Computed properties of TiSn4S9Se (Cm)

The starting structure is that of SnS2 (P-3m1), with 1/10 of the S replaced by Se and 1/5 of the Sn replaced by Ti in one ordered arrangement.

r2SCAN+D3(BJ): meta-GGA DFT (our DFT code), gave the structure
HSE06+D3(BJ): hybrid DFT (our DFT code), at the r2SCAN+D3(BJ) geometry
rVV10: plane-wave DFT (our DFT code), relaxed for itself

Computing times, on virtual CPUs of a shared AMD EPYC server
Method | k-points | One run
r2SCAN+D3(BJ) (our DFT code) | 8×8×2 | 96 s on 2 CPUs
r2SCAN+D3(BJ) (VASP) | 8×8×2 | not given
rVV10 (our DFT code) | 8×8×2 | 1.8 min on 1 CPU
r2SCAN+rVV10 (our DFT code) | 8×8×2 | 70 s on 2 CPUs
HSE06+D3(BJ) (our DFT code) | 4×4×1 | 49 s on 2 CPUs
One run is the wall time to compute the 15-atom cell from scratch, at fixed geometry with those k-points, plus any analysis of its bands, orbitals and charges, which differs between methods.

The formation energy's elemental references include the S8 molecule.

The crystal is monoclinic (Cm). Its primitive cell in extended XYZ format, in Å:
15
Lattice="0 -3.6267 0 -6.705 1.8134 0.0886 0.4117 0 -14.0047" pbc="T T T"
S -1.38 -1.813 -13.73
S -4.924 0 -0.253
S -2.787 0 -10.912
S -5.925 -1.813 -11.407
S -4.233 -1.813 -8.091
S -0.657 -1.813 -8.633
S -5.614 0 -5.148
S -2.101 0 -5.808
S -3.576 -1.813 -2.942
Ti -5.157 0 -2.666
Se -0.342 0 -2.674
Sn -0.019 0 -0.052
Sn -0.997 -1.813 -11.187
Sn -2.447 0 -8.369
Sn -3.893 -1.813 -5.542

Property | r2SCAN+D3(BJ) | HSE06+D3(BJ) | rVV10
Band gap (eV) | 0.50 | 1.03 | 0.07
Formation energy (eV/atom) | −0.743 | n/a | −0.626
Volume per atom (Å³) | 22.70 | n/a | 23.34
Harmonic-mean electron mass (m_e) | 0.856 | n/a | n/a

In r2SCAN+D3(BJ) the gap is indirect; the valence edge is mainly Se p and S p; the conduction edge is mainly Ti d, S p and Sn s. EV93 in the program VASP disagrees on the harmonic-mean electron mass, giving 1.071 m_e.

At 0 K, the machine-learned potential PET-OMat-S+D3(BJ) finds it unstable, with imaginary vibration at the zone centre (down to 58i cm⁻¹).